Relaxed structures: Hf3Zr3CN5

One point defect at a time was put into Hf3Zr3CN5: N vacancy (site 4 of 5); N vacancy (site 5 of 5). The perfect cell has 24 atoms. Its lattice was held, and the atoms relaxed.

Hf3Zr3CN5 (Pmm2), relaxed in TM (VASP):
{"group": "Pmm2", "cell": {"a": 3.229, "b": 4.553, "c": 9.697}, "sites": [["C", "1c", 0.5, 0, 0.4963], ["Hf", "1a", 0, 0, 0.3353], ["Hf", "1d", 0.5, 0.5, 0.1648], ["Hf", "1d", 0.5, 0.5, 0.5001], ["N", "1b", 0, 0.5, 0.0059], ["N", "1b", 0, 0.5, 0.331], ["N", "1b", 0, 0.5, 0.6629], ["N", "1c", 0.5, 0, 0.1693], ["N", "1c", 0.5, 0, 0.8346], ["Zr", "1a", 0, 0, 0.6646], ["Zr", "1a", 0, 0, 0.9995], ["Zr", "1d", 0.5, 0.5, 0.8357]]}

A neutral N vacancy (site 4 of 5) in Hf3Zr3CN5 (Pmm2), 24-atom cell, relaxed in r2SCAN (our DFT code):
23
Lattice="-3.2392 4.5641 0 -3.2392 -4.5641 0 3.2392 0 9.7295" pbc="T T T"
N -3.239 -2.282 0.052
Hf -1.646 -2.282 1.636
Hf -1.593 2.282 1.636
N -4.859 0 1.654
N -1.62 0 1.654
N -3.239 -2.282 3.224
Hf -3.239 0.02 3.238
Hf 0 -0.02 3.238
N -3.239 2.282 3.247
C -4.859 0 4.83
C -1.62 0 4.83
Hf -1.619 -2.282 4.866
Hf -1.62 2.282 4.866
N 0 -2.282 6.441
N 0 2.282 6.435
Zr -3.239 -0.011 6.496
Zr 0 0.011 6.496
Zr -1.588 -2.282 8.089
N -1.62 0 8.12
N 1.62 0 8.12
Zr -1.652 2.282 8.089
Zr 0 -4.511 9.727
Zr 0 -0.053 9.727

A neutral N vacancy (site 4 of 5) in Hf3Zr3CN5 (Pmm2), 24-atom cell, relaxed in PBEsol (our DFT code):
23
Lattice="-3.2183 4.5361 0 -3.2183 -4.5361 0 3.2183 0 9.6598" pbc="T T T"
N -3.218 -2.268 0.04
Hf -1.642 -2.268 1.637
N -4.827 0 1.63
N -1.609 0 1.63
Hf -1.576 2.268 1.637
N -3.218 -2.268 3.203
Hf -3.218 0.021 3.211
Hf 0 -0.021 3.211
N -3.218 2.268 3.214
Hf -1.609 -2.268 4.83
C -4.827 0 4.8
C -1.609 0 4.8
Hf -1.609 2.268 4.83
N 0 -2.268 6.404
N 0 2.268 6.407
Zr -3.218 -0.013 6.452
Zr 0 0.013 6.452
Zr -1.571 -2.268 8.017
Zr -1.647 2.268 8.017
N -1.609 0 8.067
N 1.609 0 8.067
Zr 0 -4.461 9.658
Zr 0 -0.075 9.658

A neutral N vacancy (site 4 of 5) in Hf3Zr3CN5 (Pmm2), 24-atom cell, relaxed in TM (VASP):
23
Lattice="-3.2292 4.5532 0 -3.2292 -4.5532 0 3.2292 0 9.6972" pbc="T T T"
Zr -3.229 -4.495 0.003
Zr -3.229 -0.058 0.003
N -3.229 -2.277 0.053
Hf -1.645 -2.277 1.642
N -4.844 0 1.65
N -1.615 0 1.65
Hf -1.584 2.277 1.642
N -3.229 -2.277 3.216
Hf -3.229 0.019 3.227
Hf 0 -0.019 3.227
N -3.229 2.277 3.23
Hf -1.614 -2.277 4.845
C -4.844 0 4.812
C -1.615 0 4.812
Hf -1.615 2.277 4.845
N 0 -2.277 6.415
N 0 2.277 6.416
Zr -3.229 -0.01 6.468
Zr 0 0.01 6.468
Zr -1.58 -2.277 8.056
N -1.615 0 8.095
N 1.615 0 8.095
Zr -1.65 2.277 8.056

A neutral N vacancy (site 5 of 5) in Hf3Zr3CN5 (Pmm2), 24-atom cell, relaxed in r2SCAN (our DFT code):
23
Lattice="-3.2392 4.5641 0 -3.2392 -4.5641 0 3.2392 0 9.7295" pbc="T T T"
N -3.239 -2.282 0.045
N -3.239 2.282 0.045
Hf -1.62 -2.188 1.604
N -1.62 0 1.648
Hf -1.62 2.188 1.604
N -3.239 -2.282 3.232
N -3.239 2.282 3.232
Hf -3.212 0 3.278
Hf -0.027 0 3.278
Hf -1.62 -2.307 4.84
C -4.859 0 4.836
C -1.62 0 4.825
Hf -1.62 2.307 4.84
N 0 -2.282 6.463
Zr -3.238 0 6.462
Zr -0.001 0 6.462
N 0 2.282 6.463
N -1.62 0 8.104
N 1.62 0 8.121
Zr -1.62 -2.265 8.163
Zr -1.62 2.265 8.163
Zr 0.011 0 9.704
Zr 3.228 0 9.704

A neutral N vacancy (site 5 of 5) in Hf3Zr3CN5 (Pmm2), 24-atom cell, relaxed in PBEsol (our DFT code):
23
Lattice="-3.2183 4.5361 0 -3.2183 -4.5361 0 3.2183 0 9.6598" pbc="T T T"
N -3.218 -2.268 0.042
N -3.218 2.268 0.042
Hf -1.609 -2.166 1.597
N -1.609 0 1.633
Hf -1.609 2.166 1.597
N -3.218 -2.268 3.205
N -3.218 2.268 3.205
Hf -3.19 0 3.257
Hf -0.028 0 3.257
Hf -1.609 -2.292 4.808
C -4.827 0 4.801
C -1.609 0 4.794
Hf -1.609 2.292 4.808
N 0 -2.268 6.422
Zr -3.219 0 6.425
Zr 0.001 0 6.425
N 0 2.268 6.422
Zr -1.609 -2.252 8.095
N -1.609 0 8.056
N 1.609 0 8.061
Zr -1.609 2.252 8.095
Zr 0.022 0 9.623
Zr 3.197 0 9.623

A neutral N vacancy (site 5 of 5) in Hf3Zr3CN5 (Pmm2), 24-atom cell, relaxed in TM (VASP):
23
Lattice="-3.2292 4.5532 0 -3.2292 -4.5532 0 3.2292 0 9.6972" pbc="T T T"
N -3.229 -2.277 0.053
N -3.229 2.277 0.053
Hf -1.615 -2.18 1.606
N -1.615 0 1.648
Hf -1.615 2.18 1.606
N -3.229 -2.277 3.22
N -3.229 2.277 3.22
Hf -3.203 0 3.267
Hf -0.026 0 3.267
Hf -1.615 -2.299 4.823
C -4.844 0 4.814
C -1.615 0 4.807
Hf -1.615 2.299 4.823
N 0 -2.277 6.436
Zr -3.229 0 6.439
Zr 0 0 6.439
N 0 2.277 6.436
Zr -1.615 -2.263 8.13
N -1.615 0 8.082
N 1.615 0 8.092
Zr -1.615 2.263 8.13
Zr 0.016 0 9.672
Zr 3.213 0 9.672
